Relaxed structures from a DFT study of interstitial C in ZrO2 (P21/c)

They can include metastable forms and reference structures, such as a clean host or a free molecule. Learned potentials proposed many of the starting structures, and made any amorphous part.

A periodic cell (CO96Zr48), relaxed in r2SCAN:
145
Lattice="-4.2916 10.4506 -5.2504 -4.2916 -10.4506 -5.2504 -6.8758 0 10.5295" pbc="T T T"
Zr -7.531 0.158 -9.084
O -8.779 -1.358 -7.765
O -6.917 -4.329 -7.074
O -6.886 0.852 -7.096
Zr -10.319 -0.213 -6.786
Zr -8.097 2.347 -6.394
Zr -8.109 -2.813 -6.348
O -6.371 3.455 -6.093
O -6.397 -1.723 -5.985
O -4.541 -9.192 -5.394
O -4.535 -3.958 -5.363
O -9.679 1.268 -5.363
O -4.519 1.263 -5.359
O -4.576 6.453 -5.363
O -9.197 -1.263 -5.132
O -7.338 1.722 -4.455
O -7.355 -3.497 -4.414
O -7.38 6.96 -4.429
Zr -5.621 2.826 -4.152
Zr -5.613 -7.655 -4.13
Zr -10.768 -2.384 -4.131
Zr -5.629 -2.397 -4.125
Zr -5.655 8.057 -4.123
Zr -8.53 -5.01 -3.71
Zr -3.388 -5.006 -3.724
Zr -8.519 0.215 -3.729
Zr -3.391 0.222 -3.722
Zr -8.545 5.433 -3.726
Zr -3.383 5.438 -3.733
O -6.802 -6.117 -3.426
O -11.934 -0.855 -3.398
O -6.8 -0.867 -3.416
O -6.806 4.344 -3.442
O -4.952 -9.127 -2.755
O -10.116 -3.891 -2.727
O -4.969 -3.894 -2.728
O -4.966 1.348 -2.73
O -10.089 1.368 -2.732
O -4.958 6.559 -2.741
O -4.465 -6.58 -2.517
O -9.571 -1.373 -2.509
O -4.483 -1.347 -2.498
O -9.624 3.89 -2.507
O -4.471 3.88 -2.508
O -7.787 -4.373 -1.781
O -2.649 -4.371 -1.804
O -7.782 0.879 -1.795
O -2.635 0.874 -1.808
O -7.779 6.095 -1.804
O -13.067 0.652 -1.605
Zr -6.048 -5.465 -1.515
Zr -6.054 -0.217 -1.503
Zr -11.073 -0.134 -1.496
Zr -6.033 5.023 -1.521
Zr -8.966 -2.842 -1.096
Zr -3.834 -2.84 -1.094
Zr -8.918 2.437 -1.087
Zr -3.817 2.395 -1.091
Zr -8.953 7.616 -1.094
O -12.348 3.395 -0.873
O -7.242 -6.984 -0.792
O -7.24 -1.744 -0.8
O -2.124 -1.744 -0.824
O -12.627 -1.572 -0.79
O -7.206 3.509 -0.79
O -2.083 3.479 -0.812
O -7.231 8.716 -0.8
C -12.88 -0.192 -0.326
O -5.413 -3.968 -0.102
O -10.561 -3.95 -0.107
O -10.433 1.349 -0.091
O -5.39 1.274 -0.097
O -10.547 6.51 -0.1
O -5.384 6.502 -0.11
O -10.068 -6.491 0.142
O -4.902 -6.506 0.11
O -10.093 -1.282 0.134
O -4.92 -1.269 0.133
O -10.06 3.992 0.117
O -4.89 3.964 0.129
O -8.235 -3.474 0.848
O -8.174 1.749 0.849
O -3.066 1.737 0.831
O -8.214 6.974 0.827
O -8.242 -8.705 0.92
O -13.479 1.968 0.942
Zr -6.478 -7.617 1.111
Zr -6.487 -2.398 1.117
Zr -11.638 2.825 1.115
Zr -6.466 2.84 1.131
Zr -11.616 -2.431 1.158
Zr -9.391 -5.014 1.541
Zr -9.397 0.231 1.535
Zr -4.255 0.221 1.542
Zr -9.398 5.453 1.531
O -7.65 -6.072 1.806
O -7.668 -0.866 1.82
O -2.542 -0.878 1.824
O -12.778 4.424 1.783
O -7.669 4.365 1.827
O -12.88 -1.107 2.013
O -10.974 -3.879 2.535
O -5.824 -3.884 2.528
O -10.997 1.323 2.511
O -5.82 1.344 2.538
O -11.001 6.549 2.527
O -10.502 -6.553 2.77
O -10.473 -1.347 2.768
O -5.349 -1.346 2.759
O -10.491 3.867 2.754
O -5.342 3.873 2.771
O -8.641 6.149 3.441
O -8.661 -4.382 3.484
O -8.655 0.87 3.457
O -3.499 0.868 3.475
Zr -6.907 -5.442 3.739
Zr -6.92 -0.215 3.738
Zr -12.092 4.975 3.738
Zr -6.926 5.01 3.74
Zr -12.091 -5.44 3.759
Zr -12.064 -0.249 3.784
Zr -9.882 -7.991 4.21
Zr -9.832 -2.834 4.18
Zr -9.836 2.391 4.17
Zr -4.681 2.386 4.182
Zr -9.956 7.556 4.159
O -8.095 -1.747 4.448
O -8.105 3.489 4.454
O -6.253 1.258 5.158
O -10.935 -6.484 5.378
O -10.918 -1.277 5.404
O -5.768 -1.267 5.382
O -10.922 3.945 5.389
O -11.017 9.11 5.386
O -9.058 6.919 6.023
O -9.097 -3.463 6.103
O -9.071 1.739 6.092
Zr -7.361 -2.396 6.365
Zr -7.344 2.826 6.378
Zr -5.118 0.165 6.783
O -8.531 -0.859 7.073
O -8.532 4.343 7.091
O -6.638 1.353 7.784
O -6.235 -1.37 7.998
Zr -7.794 -0.227 9.011

A periodic cell (CO96Zr48, charge +1, atomic moments summing to 0.7 μB), relaxed in r2SCAN:
145
Lattice="-4.2916 10.4506 -5.2504 -4.2916 -10.4506 -5.2504 -6.8758 0 10.5295" pbc="T T T"
Zr -7.912 0.174 -8.929
O -8.797 -1.336 -7.746
O -6.964 0.869 -7.109
O -6.945 -4.368 -7.039
Zr -10.399 -0.219 -6.726
Zr -8.121 -2.83 -6.333
Zr -8.122 2.405 -6.331
O -6.367 -1.727 -6.153
O -6.385 3.484 -6.051
O -4.533 -3.955 -5.376
O -4.543 1.271 -5.36
O -4.473 -9.166 -5.333
O -9.693 1.267 -5.348
O -4.535 6.475 -5.349
O -9.216 -1.267 -5.116
O -7.356 -3.462 -4.442
O -7.362 1.736 -4.433
O -7.381 6.954 -4.436
Zr -5.623 -2.385 -4.158
Zr -5.659 -7.578 -4.137
Zr -10.795 -2.354 -4.087
Zr -5.642 2.843 -4.131
Zr -5.673 8.023 -4.149
Zr -8.558 -4.98 -3.716
Zr -3.383 -5.008 -3.722
Zr -8.567 0.214 -3.697
Zr -3.386 0.218 -3.715
Zr -8.562 5.435 -3.705
Zr -3.401 5.447 -3.719
O -6.804 -0.867 -3.455
O -6.815 -6.064 -3.445
O -11.992 -0.843 -3.401
O -6.817 4.363 -3.425
O -5.04 -9.084 -2.719
O -10.132 -3.87 -2.711
O -4.962 -3.872 -2.749
O -10.116 1.355 -2.716
O -4.954 1.352 -2.735
O -4.97 6.581 -2.722
O -4.491 -6.563 -2.502
O -9.642 -1.324 -2.477
O -4.481 -1.342 -2.514
O -9.641 3.892 -2.489
O -4.481 3.894 -2.507
O -12.929 1.034 -1.905
O -2.632 -4.36 -1.812
O -7.793 -4.332 -1.804
O -7.763 0.879 -1.807
O -2.632 0.875 -1.796
O -7.796 6.108 -1.787
Zr -6.069 -5.435 -1.513
Zr -6.049 -0.218 -1.521
Zr -6.056 5.023 -1.503
Zr -11.319 -0.174 -1.417
Zr -8.974 -2.796 -1.101
Zr -3.834 -2.836 -1.11
Zr -8.935 2.398 -1.112
Zr -3.824 2.403 -1.096
Zr -8.986 7.623 -1.079
O -12.294 -1.959 -0.907
O -7.244 -6.954 -0.811
O -2.103 -1.751 -0.825
O -7.235 -1.733 -0.809
O -7.215 3.496 -0.8
O -2.071 3.48 -0.823
O -7.265 8.719 -0.777
O -10.537 -3.965 -0.083
O -5.407 -3.959 -0.107
O -5.385 1.272 -0.11
O -10.45 1.352 -0.096
O -10.557 6.505 -0.091
O -5.406 6.508 -0.088
O -10.067 -6.49 0.129
O -4.919 -6.497 0.132
O -4.908 -1.27 0.119
O -10.031 3.998 0.135
O -4.892 3.971 0.124
O -10.054 -1.261 0.158
C -12.661 0.19 0.478
O -8.215 -8.712 0.786
O -8.219 -3.48 0.831
O -13.14 1.473 0.82
O -8.183 1.746 0.843
O -3.067 1.748 0.824
O -13.411 -3.395 0.917
O -8.232 6.998 0.864
Zr -6.488 -7.636 1.121
Zr -11.58 -2.492 1.07
Zr -6.487 -2.392 1.112
Zr -6.471 2.84 1.116
Zr -11.513 2.902 1.139
Zr -9.375 -5.013 1.538
Zr -9.383 0.23 1.534
Zr -4.256 0.219 1.527
O -12.761 -0.648 1.611
Zr -9.38 5.476 1.558
O -7.676 -0.876 1.83
O -2.514 -0.866 1.817
O -7.656 4.373 1.822
O -7.681 -6.123 1.851
O -12.848 4.275 1.861
O -10.967 -3.902 2.524
O -5.84 -3.882 2.53
O -5.827 1.349 2.522
O -10.969 1.365 2.542
O -10.986 6.577 2.541
O -5.336 3.894 2.749
O -10.501 -6.567 2.754
O -10.595 -1.349 2.751
O -5.343 -1.346 2.751
O -10.477 3.898 2.765
O -10.486 9.123 2.786
O -8.655 -4.35 3.464
O -8.666 0.855 3.473
O -3.516 0.866 3.451
O -8.695 6.027 3.513
Zr -6.919 -0.218 3.743
Zr -6.919 5.002 3.739
Zr -12.085 -5.431 3.754
Zr -6.924 -5.437 3.752
Zr -12.062 -0.157 3.787
Zr -12.074 5.003 3.766
Zr -9.862 -8.003 4.121
Zr -9.841 -2.823 4.167
Zr -9.823 2.399 4.181
Zr -4.685 2.402 4.156
Zr -9.833 7.618 4.174
O -8.089 3.462 4.442
O -8.126 -6.943 4.529
O -8.12 -1.736 4.456
O -6.269 1.277 5.15
O -10.91 -6.504 5.404
O -10.931 -1.254 5.391
O -5.794 -1.264 5.38
O -10.93 3.949 5.395
O -10.985 9.153 5.405
O -9.081 -3.493 6.089
O -9.094 1.75 6.098
Zr -7.352 -2.393 6.378
Zr -7.358 2.836 6.364
Zr -5.12 0.242 6.77
O -8.53 -0.87 7.095
O -8.526 4.385 7.066
O -6.718 1.354 7.785
Zr -7.787 -0.223 9.006

A periodic cell (CO96Zr48, charge +3, atomic moments summing to 0.7 μB), relaxed in r2SCAN:
145
Lattice="-4.2916 10.4506 -5.2504 -4.2916 -10.4506 -5.2504 -6.8758 0 10.5295" pbc="T T T"
Zr -8.01 0.17 -8.868
O -8.828 -1.366 -7.735
O -6.968 -4.372 -7.05
O -6.981 0.792 -7.111
Zr -10.435 -0.227 -6.701
Zr -8.128 -2.835 -6.329
Zr -8.12 2.399 -6.325
O -6.364 -1.738 -6.178
O -6.368 3.454 -6.085
O -4.549 -3.961 -5.374
O -4.525 6.477 -5.354
O -4.546 -9.153 -5.317
O -9.698 1.255 -5.321
O -4.526 1.262 -5.339
O -9.232 -1.276 -5.124
O -7.368 -3.466 -4.433
O -7.346 1.731 -4.443
O -7.394 6.952 -4.428
Zr -5.624 -2.399 -4.165
Zr -5.683 8.006 -4.153
Zr -5.688 -7.595 -4.142
Zr -10.799 -2.401 -4.112
Zr -5.626 2.842 -4.132
Zr -8.563 -5.007 -3.72
Zr -3.392 -5.001 -3.71
Zr -8.524 0.208 -3.734
Zr -3.375 0.212 -3.702
Zr -8.563 5.412 -3.714
Zr -3.407 5.45 -3.729
O -6.784 -0.858 -3.477
O -6.816 -6.073 -3.443
O -11.969 -0.781 -3.35
O -6.816 4.35 -3.437
O -5.09 -9.072 -2.674
O -10.13 -3.893 -2.707
O -4.971 -3.88 -2.741
O -10.135 1.3 -2.691
O -4.949 1.347 -2.726
O -4.985 6.566 -2.724
O -4.478 -6.578 -2.518
O -9.58 -1.387 -2.524
O -4.472 -1.347 -2.519
O -9.645 3.847 -2.498
O -4.477 3.892 -2.514
O -7.793 -4.396 -1.793
O -2.64 -4.371 -1.809
O -7.796 0.845 -1.799
O -2.607 0.88 -1.794
O -7.81 6.08 -1.78
Zr -6.058 -5.469 -1.508
Zr -11.033 -0.304 -1.488
Zr -6.046 -0.222 -1.524
Zr -6.062 5.008 -1.51
Zr -8.917 -2.869 -1.094
Zr -3.845 -2.84 -1.107
Zr -8.946 2.383 -1.087
Zr -3.83 2.397 -1.098
Zr -9 7.588 -1.096
O -12.992 0.585 -0.978
O -12.238 -1.944 -0.937
O -7.246 -7.008 -0.792
O -7.208 -1.772 -0.831
O -2.1 -1.761 -0.833
O -12.382 3.385 -0.819
O -7.229 3.465 -0.812
O -2.078 3.484 -0.829
O -7.293 8.703 -0.758
O -10.538 -3.972 -0.074
O -5.409 -3.981 -0.105
O -10.529 1.254 -0.067
O -5.401 1.261 -0.107
O -10.564 6.487 -0.093
O -5.428 6.503 -0.082
O -10.067 -6.501 0.141
O -4.913 -6.524 0.12
O -9.99 -1.285 0.107
O -4.907 -1.275 0.119
O -10.048 3.976 0.13
O -4.91 3.961 0.117
C -13.098 0.514 0.349
O -8.214 -3.495 0.836
O -3.099 1.756 0.843
O -8.275 -8.711 0.946
O -13.422 -3.33 0.931
O -13.332 1.729 0.938
O -8.233 1.755 0.858
O -8.26 7.017 0.888
Zr -11.586 -2.487 1.023
Zr -6.506 -7.656 1.132
Zr -6.477 -2.409 1.108
Zr -6.481 2.824 1.118
O -12.637 -0.428 1.186
Zr -11.509 2.911 1.164
Zr -9.382 -5.016 1.548
Zr -4.269 0.208 1.536
Zr -9.404 0.223 1.555
Zr -9.386 5.464 1.564
O -7.669 -6.1 1.83
O -7.694 -0.887 1.813
O -2.509 -0.85 1.821
O -12.811 4.336 1.807
O -7.656 4.376 1.818
O -10.97 -3.882 2.52
O -5.847 -3.913 2.527
O -5.849 1.333 2.527
O -10.987 6.58 2.544
O -10.991 1.391 2.566
O -5.359 -1.373 2.742
O -10.686 -1.33 2.705
O -10.531 -6.549 2.755
O -10.466 3.903 2.77
O -5.341 3.865 2.755
O -10.461 9.113 2.765
O -8.678 -4.388 3.492
O -8.696 0.83 3.479
O -3.567 0.831 3.511
O -8.701 6.016 3.534
Zr -12.12 -5.402 3.734
Zr -6.928 -5.449 3.735
Zr -6.943 -0.233 3.718
Zr -6.921 4.993 3.74
Zr -12.055 -0.132 3.815
Zr -12.072 5.009 3.763
Zr -9.929 -7.891 4.186
Zr -9.868 -2.825 4.156
Zr -9.815 2.407 4.198
Zr -4.707 2.399 4.183
Zr -9.816 7.627 4.166
O -8.136 -1.759 4.435
O -8.064 3.43 4.445
O -6.282 1.243 5.157
O -10.915 -6.498 5.38
O -10.929 -1.255 5.381
O -5.811 -1.286 5.354
O -10.927 3.949 5.392
O -10.983 9.16 5.402
O -9.119 -3.467 6.095
O -9.07 1.749 6.118
Zr -7.384 -2.426 6.368
Zr -7.344 2.827 6.371
Zr -5.164 0.124 6.699
O -8.52 4.402 7.034
O -8.49 -0.847 7.089
O -6.492 1.344 7.843
Zr -7.781 -0.237 9.023

A periodic cell (CO96Zr48, charge +4), relaxed in r2SCAN:
145
Lattice="-4.2916 10.4506 -5.2504 -4.2916 -10.4506 -5.2504 -6.8758 0 10.5295" pbc="T T T"
Zr -7.753 0.069 -8.96
O -9.242 1.308 -7.918
O -8.757 -1.338 -7.761
O -6.974 -4.374 -7.06
O -6.82 0.893 -6.992
Zr -10.41 -0.247 -6.76
O -6.251 3.027 -6.773
Zr -8.15 -2.86 -6.33
Zr -8.369 2.427 -6.296
O -6.394 -1.765 -6.06
O -4.549 -3.983 -5.358
O -4.528 6.473 -5.387
O -4.345 -9.184 -5.31
O -9.764 1.24 -5.315
O -4.55 1.17 -5.266
O -4.251 3.918 -5.202
O -9.212 -1.272 -5.134
O -7.395 1.797 -4.497
O -7.379 -3.49 -4.424
O -7.392 6.976 -4.424
Zr -5.668 8.018 -4.165
Zr -5.62 -7.62 -4.142
Zr -10.784 -2.379 -4.124
Zr -5.644 -2.436 -4.106
Zr -5.61 2.711 -4.065
Zr -3.379 -5.024 -3.752
Zr -8.569 -5.022 -3.727
Zr -8.549 0.2 -3.697
Zr -3.377 0.18 -3.676
Zr -8.537 5.419 -3.718
Zr -3.432 5.431 -3.741
O -6.786 4.336 -3.561
O -6.815 -6.098 -3.458
O -6.798 -0.856 -3.452
O -11.977 -0.84 -3.407
O -10.132 -3.875 -2.728
O -4.949 -3.891 -2.723
O -10.138 1.346 -2.683
O -4.962 1.335 -2.676
O -4.988 6.568 -2.745
O -4.521 -6.579 -2.518
O -4.487 -1.358 -2.493
O -9.641 -1.328 -2.505
O -9.651 3.873 -2.535
O -4.483 3.855 -2.519
O -7.817 -4.363 -1.8
O -2.623 0.849 -1.776
O -7.785 0.864 -1.812
O -7.804 6.064 -1.814
O -2.684 -4.537 -1.725
O -12.996 0.874 -1.676
Zr -6.11 -5.429 -1.535
Zr -11.24 -0.196 -1.493
Zr -6.057 -0.243 -1.495
Zr -6.06 4.999 -1.541
Zr -3.825 -2.858 -1.097
Zr -8.99 -2.824 -1.1
Zr -8.953 2.397 -1.115
Zr -3.808 2.388 -1.063
Zr -8.989 7.618 -1.098
O -2.067 -1.806 -0.87
O -7.218 3.451 -0.866
O -7.24 -6.998 -0.805
O -7.243 -1.759 -0.815
O -12.402 -1.743 -0.79
O -2.046 3.449 -0.815
O -7.252 8.685 -0.81
O -5.41 -3.985 -0.099
O -10.568 -3.942 -0.101
O -5.382 1.246 -0.079
O -5.418 6.475 -0.112
O -10.593 1.297 0.012
O -10.092 -6.481 0.114
O -4.93 -6.519 0.1
O -10.077 -1.268 0.111
O -4.902 -1.301 0.122
O -4.908 3.944 0.107
O -10.008 4.019 0.05
O -8.238 -3.467 0.843
O -3.034 1.718 0.84
O -8.225 1.75 0.808
O -8.231 7.011 0.831
O -8.292 -8.685 0.877
O -13.404 -3.47 0.862
Zr -11.513 2.997 1.023
Zr -6.559 -7.627 1.15
Zr -11.665 -2.403 1.108
Zr -6.469 -2.434 1.096
Zr -6.48 2.825 1.099
Zr -9.43 -4.983 1.519
Zr -9.307 0.146 1.473
Zr -4.268 0.206 1.539
Zr -9.346 5.478 1.526
O -13.457 2.03 1.628
O -12.663 4.585 1.651
O -7.707 -6.088 1.828
O -2.515 -0.88 1.807
O -12.82 -0.82 1.839
O -7.634 -0.838 1.773
O -7.642 4.377 1.788
O -10.994 -3.869 2.535
O -5.841 -3.899 2.527
O -5.865 1.342 2.532
O -10.971 6.575 2.545
O -10.537 -6.551 2.723
O -10.418 3.864 2.693
O -5.344 3.872 2.745
O -10.493 -1.33 2.751
O -5.385 -1.345 2.757
O -11.575 1.57 2.776
O -10.497 9.103 2.762
C -12.964 1.922 2.928
O -8.89 0.854 3.395
O -8.677 -4.391 3.485
O -3.536 0.851 3.469
O -8.649 6.097 3.457
Zr -12.016 5.085 3.636
Zr -12.116 -5.418 3.742
Zr -6.915 -5.409 3.706
Zr -6.943 -0.201 3.746
Zr -6.912 5.015 3.731
Zr -11.974 -0.397 3.869
Zr -9.903 -7.975 4.064
Zr -9.819 -2.867 4.186
Zr -4.71 2.396 4.163
Zr -9.823 7.618 4.175
Zr -9.861 2.437 4.258
O -8.114 -1.733 4.43
O -8.143 3.493 4.448
O -8.117 -7.026 4.466
O -6.319 1.276 5.143
O -6.273 -3.932 5.151
O -10.892 -6.506 5.378
O -10.904 -1.344 5.427
O -5.791 -1.241 5.367
O -10.958 9.159 5.388
O -9.128 -3.416 6.137
O -9.126 1.773 6.118
Zr -7.352 -2.388 6.36
Zr -7.373 2.846 6.357
Zr -5.14 0.204 6.808
O -8.493 -0.83 7.073
O -8.575 4.366 7.062
O -6.711 1.363 7.784
Zr -7.771 -0.228 9.004

A periodic cell (CO48Zr24, charge +4), relaxed in r2SCAN:
73
Lattice="6.0144 -5.2253 -5.2696 6.0144 5.2253 -5.2696 3.4302 0 10.5104" pbc="T T T"
O 8.524 0.876 -7.061
Zr 10.275 -0.125 -6.801
Zr 7.33 2.401 -6.356
O 8.812 -1.647 -5.822
O 10.919 1.295 -5.379
O 11.385 -1.259 -5.218
O 6.212 3.914 -5.153
O 6.66 -1.358 -5.028
C 7.961 -1.726 -4.678
O 8.029 -3.098 -4.356
O 8.058 1.797 -4.405
Zr 9.837 2.829 -4.175
Zr 10.158 -2.507 -4.113
Zr 12.096 0.269 -3.762
O 8.513 -0.974 -3.677
Zr 6.803 0.401 -3.655
O 10.483 1.323 -2.754
O 5.308 -3.902 -2.732
O 5.299 1.418 -2.687
O 10.932 -1.336 -2.554
O 5.81 -1.318 -2.543
O 5.845 3.937 -2.544
O 7.665 -4.357 -1.858
O 12.845 0.908 -1.868
O 2.506 0.875 -1.814
O 7.707 0.88 -1.848
Zr 14.517 -0.277 -1.565
Zr 4.228 -0.262 -1.523
Zr 9.466 -0.158 -1.475
Zr 6.508 -2.807 -1.138
Zr 6.532 2.426 -1.108
O 8.247 -1.718 -0.902
O 8.242 3.481 -0.854
O 3.052 -1.763 -0.832
O 4.898 1.271 -0.109
O 10.103 1.273 -0.124
O 5.387 -1.273 0.077
O 10.559 -1.256 0.086
O 7.24 -3.466 0.759
O 12.425 1.706 0.803
O 7.202 1.763 0.795
Zr 8.968 -2.402 1.012
Zr 8.968 2.829 1.085
Zr 6.078 0.151 1.485
Zr 11.206 0.204 1.535
Zr 0.867 0.138 1.563
O 7.8 -0.861 1.744
O 2.683 -0.751 1.717
O 7.742 4.309 1.809
O 12.866 -0.972 1.946
O 9.575 -3.957 2.401
O 4.535 1.307 2.532
O 9.639 1.332 2.493
O 4.98 -1.365 2.724
O 10.075 -1.388 2.695
O 10.096 3.864 2.72
O 6.814 0.871 3.407
Zr 8.5 -0.149 3.627
Zr 3.388 -0.212 3.71
Zr 10.618 -2.987 3.887
Zr 5.67 -2.816 4.142
Zr 5.62 2.377 4.179
O 7.549 -1.762 4.473
O 7.295 3.515 4.482
O 9.276 -3.993 5.116
O 4.043 1.256 5.106
O 9.164 1.19 5.164
O 4.556 -1.294 5.346
O 6.357 1.706 6.059
Zr 8.069 -2.434 6.39
Zr 8.049 2.848 6.359
Zr 5.189 0.153 6.725
O 6.924 -0.894 7.066

A periodic cell (CO48Zr24, charge +4), relaxed in r2SCAN:
73
Lattice="6.0144 -5.2253 -5.2696 6.0144 5.2253 -5.2696 3.4302 0 10.5104" pbc="T T T"
O 8.514 0.824 -7.084
Zr 10.236 -0.352 -6.898
Zr 7.375 2.413 -6.46
Zr 7.337 -2.827 -6.347
O 9.142 -1.873 -6.153
O 11.495 -1.329 -5.213
O 6.303 3.951 -5.185
O 6.273 -1.267 -5.145
O 10.355 0.915 -5.102
O 8.317 1.604 -4.36
O 8.057 -3.34 -4.328
Zr 9.927 -2.52 -4.239
C 9.396 0.744 -4.112
O 8.893 -0.499 -3.839
Zr 12.169 0.072 -3.728
Zr 6.743 0.169 -3.712
O 10.124 1.248 -2.966
O 5.321 1.345 -2.758
O 5.332 -3.88 -2.623
O 5.854 -1.337 -2.553
O 5.858 3.851 -2.588
O 10.896 -1.351 -2.545
O 12.694 0.832 -1.851
O 7.66 -4.419 -1.778
O 7.638 0.729 -1.834
O 2.475 0.831 -1.77
Zr 4.227 -0.187 -1.555
Zr 14.583 -0.223 -1.527
Zr 9.435 -0.216 -1.425
Zr 6.601 -2.797 -1.16
Zr 6.553 2.385 -1.136
O 8.299 -1.828 -0.949
O 8.301 3.42 -0.897
O 3.08 -1.739 -0.799
O 10.123 1.263 -0.171
O 4.938 1.257 -0.103
O 5.446 -1.262 0.055
O 10.514 -1.302 0.132
O 7.04 -3.472 0.756
O 7.297 1.737 0.776
O 12.399 1.769 0.848
Zr 8.972 -2.455 1.117
Zr 3.894 -2.095 1.1
Zr 9.031 2.807 1.056
Zr 6.163 0.242 1.53
Zr 11.215 0.192 1.506
Zr 0.871 0.232 1.553
O 12.948 -0.889 1.736
O 7.831 -0.905 1.785
O 2.671 -0.748 1.771
O 7.858 4.355 1.771
O 9.593 -3.897 2.521
O 4.54 1.312 2.523
O 9.647 1.33 2.474
O 5.008 -1.384 2.742
O 10.133 -1.376 2.732
O 10.126 3.861 2.716
O 6.87 0.871 3.431
Zr 8.602 -0.207 3.709
Zr 3.416 -0.198 3.759
Zr 5.743 -2.753 4.234
Zr 5.637 2.372 4.157
O 7.365 3.484 4.394
O 7.432 -1.749 4.456
O 9.19 -3.973 5.186
O 4.038 1.263 5.166
O 9.329 1.293 5.154
O 4.576 -1.26 5.37
O 6.399 1.722 6.046
Zr 8.129 2.828 6.293
Zr 8.126 -2.424 6.394
Zr 5.212 0.221 6.788
O 6.957 -0.859 7.066

A periodic cell (CO48Zr24), relaxed in r2SCAN:
73
Lattice="6.0144 -5.2253 -5.2696 6.0144 5.2253 -5.2696 3.4302 0 10.5104" pbc="T T T"
O 8.467 0.851 -7.056
Zr 10.209 -0.202 -6.76
Zr 7.334 2.428 -6.381
O 9.041 -1.778 -6.047
O 10.914 1.315 -5.407
O 11.427 -1.211 -5.181
O 6.197 3.953 -5.172
O 6.34 -1.293 -5.15
O 8.295 -3.732 -4.487
O 8.047 1.852 -4.456
Zr 9.834 2.871 -4.203
Zr 9.881 -2.324 -4.14
Zr 6.96 0.253 -3.771
Zr 12.078 0.284 -3.792
O 8.829 -0.567 -3.585
C 7.771 -3.026 -3.492
O 5.341 1.361 -2.773
O 10.539 1.417 -2.765
O 5.177 -3.928 -2.717
O 5.793 -1.294 -2.545
O 11.012 -1.313 -2.536
O 5.776 3.875 -2.523
O 12.858 0.926 -1.872
O 7.631 -4.465 -1.777
O 2.507 0.912 -1.847
O 7.652 0.876 -1.825
Zr 4.244 -0.187 -1.555
Zr 9.422 -0.155 -1.58
Zr 14.543 -0.208 -1.573
Zr 6.514 -2.811 -1.23
Zr 6.485 2.404 -1.123
O 3.054 -1.711 -0.851
O 8.236 -1.705 -0.901
O 8.239 3.469 -0.845
O 10.085 1.3 -0.155
O 4.926 1.306 -0.14
O 5.396 -1.236 0.065
O 10.547 -1.244 0.077
O 7.24 -3.447 0.73
O 12.423 1.736 0.774
O 7.238 1.768 0.799
Zr 8.955 -2.367 1.024
Zr 8.966 2.852 1.071
Zr 6.054 0.237 1.482
Zr 11.216 0.245 1.485
Zr 0.771 0.141 1.595
O 2.614 -0.875 1.82
O 7.786 -0.851 1.767
O 12.9 -0.9 1.816
O 7.791 4.385 1.776
O 9.62 -3.853 2.454
O 4.493 1.365 2.496
O 9.626 1.367 2.47
O 4.988 -1.305 2.715
O 10.1 -1.331 2.691
O 10.11 3.91 2.714
O 6.816 0.893 3.414
Zr 3.411 -0.235 3.712
Zr 8.529 -0.186 3.691
Zr 10.732 -2.793 4.021
Zr 5.654 -2.801 4.137
Zr 5.612 2.41 4.123
O 7.407 -1.724 4.429
O 7.333 3.511 4.415
O 9.26 -3.936 5.117
O 4.04 1.276 5.107
O 9.192 1.258 5.111
O 4.55 -1.259 5.346
O 6.36 1.743 6.035
Zr 8.074 2.819 6.337
Zr 8.16 -2.395 6.352
Zr 5.194 0.219 6.754
O 6.921 -0.868 7.035

A periodic cell (CO48Zr24, charge +1, atomic moments summing to 0.7 μB), relaxed in r2SCAN:
73
Lattice="6.0144 -5.2253 -5.2696 6.0144 5.2253 -5.2696 3.4302 0 10.5104" pbc="T T T"
O 8.489 0.896 -7.09
Zr 10.196 -0.157 -6.82
Zr 7.345 -2.812 -6.402
Zr 7.308 2.413 -6.373
O 9.078 -1.714 -6.083
O 10.896 1.254 -5.392
O 6.251 -1.257 -5.17
O 11.406 -1.263 -5.179
O 6.233 3.969 -5.177
O 8.073 -3.441 -4.461
O 8.034 1.744 -4.404
Zr 9.8 -2.391 -4.159
Zr 9.782 2.799 -4.175
Zr 6.86 0.177 -3.791
Zr 12.064 0.232 -3.767
O 8.631 -0.815 -3.431
O 5.32 -3.844 -2.765
O 10.483 1.316 -2.765
O 5.399 1.396 -2.757
O 10.994 -1.369 -2.553
O 5.771 3.961 -2.57
O 5.846 -1.297 -2.517
O 7.625 -4.39 -1.86
O 12.849 0.905 -1.885
O 2.539 0.916 -1.834
Zr 14.552 -0.213 -1.575
O 7.629 0.888 -1.573
Zr 9.471 -0.274 -1.511
Zr 4.238 -0.217 -1.512
Zr 6.346 2.608 -1.173
Zr 6.485 -2.838 -1.137
O 8.309 -1.908 -0.941
O 8.182 3.508 -0.859
O 3.013 -1.733 -0.826
C 7.509 0.494 -0.23
O 10.111 1.296 -0.156
O 4.923 1.318 -0.132
O 5.302 -1.345 0.081
O 10.558 -1.272 0.09
O 7.417 1.614 0.606
O 7.241 -3.524 0.757
O 12.403 1.74 0.78
Zr 8.972 -2.42 1.051
Zr 9.077 2.907 1.068
Zr 6.032 0.086 1.467
Zr 0.891 0.248 1.489
Zr 11.19 0.229 1.486
O 2.616 -0.852 1.767
O 12.901 -0.872 1.783
O 7.762 4.285 1.785
O 7.72 -1.036 1.888
O 9.646 -3.878 2.463
O 4.458 1.322 2.47
O 9.616 1.377 2.46
O 4.932 -1.366 2.709
O 10.11 -1.323 2.712
O 10.132 3.91 2.71
O 6.848 0.93 3.305
Zr 3.365 -0.198 3.684
Zr 8.523 -0.222 3.685
Zr 5.644 -2.829 4.121
Zr 5.635 2.357 4.093
O 7.338 3.514 4.415
O 7.322 -1.68 4.475
O 9.198 -3.936 5.094
O 4.077 1.252 5.109
O 9.173 1.266 5.106
O 4.547 -1.253 5.344
O 6.408 1.716 6.007
Zr 8.09 -2.379 6.344
Zr 8.084 2.858 6.308
Zr 5.22 0.244 6.762
O 6.938 -0.859 7.09
